Relaxed structures: Ti4N5

In Ti4N5, every N atom was replaced by C or P. Each began in the structure of Ti4N5, and the atoms and the lattice relaxed within its symmetry.

Ti4C5 (I4/m), relaxed in r2SCAN (VASP):
{"group": "I4/m", "cell": {"a": 6.915, "c": 4.225}, "sites": [["C", "2a", 0, 0, 0], ["C", "8h", 0.1121, 0.3139, 0.5], ["Ti", "8h", 0.104, 0.2958, 0]]}

Ti4C5 (I4/m), relaxed in PBEsol (Quantum ESPRESSO):
{"group": "I4/m", "cell": {"a": 6.826, "c": 4.202}, "sites": [["C", "2a", 0, 0, 0], ["C", "8h", 0.1104, 0.3118, 0.5], ["Ti", "8h", 0.1036, 0.2964, 0]]}

Ti4P5 (I4/m), relaxed in PBEsol (Quantum ESPRESSO):
{"group": "I4/m", "cell": {"a": 7.667, "c": 4.888}, "sites": [["P", "2a", 0, 0, 0], ["P", "8h", 0.0954, 0.2835, 0.5], ["Ti", "8h", 0.0969, 0.3017, 0]]}

Ti4C5 (I4/m), held on the lattice of Ti4N5, relaxed in r2SCAN (VASP):
{"group": "I4/m", "cell": {"a": 6.671, "c": 4.134}, "sites": [["C", "2a", 0, 0, 0], ["C", "8h", 0.1075, 0.3072, 0.5], ["Ti", "8h", 0.1032, 0.2969, 0]]}

Ti4C5 (I4/m), held on the lattice of Ti4N5, relaxed in PBEsol (Quantum ESPRESSO):
{"group": "I4/m", "cell": {"a": 6.605, "c": 4.114}, "sites": [["C", "2a", 0, 0, 0], ["C", "8h", 0.106, 0.3045, 0.5], ["Ti", "8h", 0.1025, 0.2974, 0]]}
